Cubic KTaN2 from first principles

This crystal was derived from RbVN2 (Fd-3m; itself a constructed crystal) by replacing Rb by K, then replacing V by Ta.

Method
Structure relaxed by HSE06 in the program VASP. Also run on that structure: TPSS (Quantum ESPRESSO). Relaxed separately: r2SCAN (VASP) and the machine-learned potential PET-MAD-S 1.6+D3(BJ).

Computing times, on virtual CPUs of a shared Intel Xeon server
Method | k-points | One run
HSE06 (VASP) | 3×3×3 | not given
r2SCAN (VASP) | 5×5×5 | not given
TPSS (Quantum ESPRESSO) | 5×5×5 | 15 min on 4 CPUs
mBEEF (VASP) | 5×5×5 | not given
DD-r2SCANH (VASP) | 3×3×3 | not given
PET-MAD-S 1.6+D3(BJ) | n/a | under 1 s on 1 CPU
One run is the wall time to compute the 8-atom cell from scratch, at fixed geometry with those k-points, plus any analysis of its bands, orbitals and charges, which differs between methods. One run of DD-r2SCANH (VASP) leaves out the run for its permittivity. Semilocal runs correct the energies, forces and stresses of HSE06 (VASP) for a coarse k-mesh, and a single run's time leaves them out.

A machine-learned potential finds that this structure, once disturbed, distorts and gains at least 92 meV per atom. The HSE06 k-mesh is coarse, which can put its gap about 0.05 eV off.

Structure
{"space_group": "Fd-3m (No. 227, origin choice 1)", "abc_angstrom": [8.834, 8.834, 8.834], "angles": [90, 90, 90], "sites": [["N", "16d", 0.125, 0.125, 0.625], ["Ta", "8b", 0, 0, 0.5], ["K", "8a", 0, 0, 0]]}

Stability
At 0 K, PBEsol in the program GPAW finds it unstable, with imaginary vibration at the zone centre (down to 176i cm⁻¹).

Properties
Property | Method and value
Band gap (eV) | HSE06 gives 2.37, r2SCAN gives 1.88, TPSS gives 1.67
Formation energy (eV/atom) | HSE06 gives −0.903, r2SCAN gives −1.033, PET-MAD-S 1.6+D3(BJ) gives −1.054
Volume per atom (Å³) | HSE06 gives 21.54, r2SCAN gives 21.67, PET-MAD-S 1.6+D3(BJ) gives 21.52
Bulk modulus (GPa) | PET-MAD-S 1.6+D3(BJ) gives 104
Harmonic-mean electron mass (m_e) | r2SCAN gives 0.457
Shear modulus (GPa) | PET-MAD-S 1.6+D3(BJ) gives 26
Debye temperature from elasticity (K) | PET-MAD-S 1.6+D3(BJ) gives 284

In HSE06 the gap is nearly direct; the conduction edge is mainly K s and N s.

Experiment
A sample of this composition has been made, with a cell that fits Pbca (Cordes, 2019).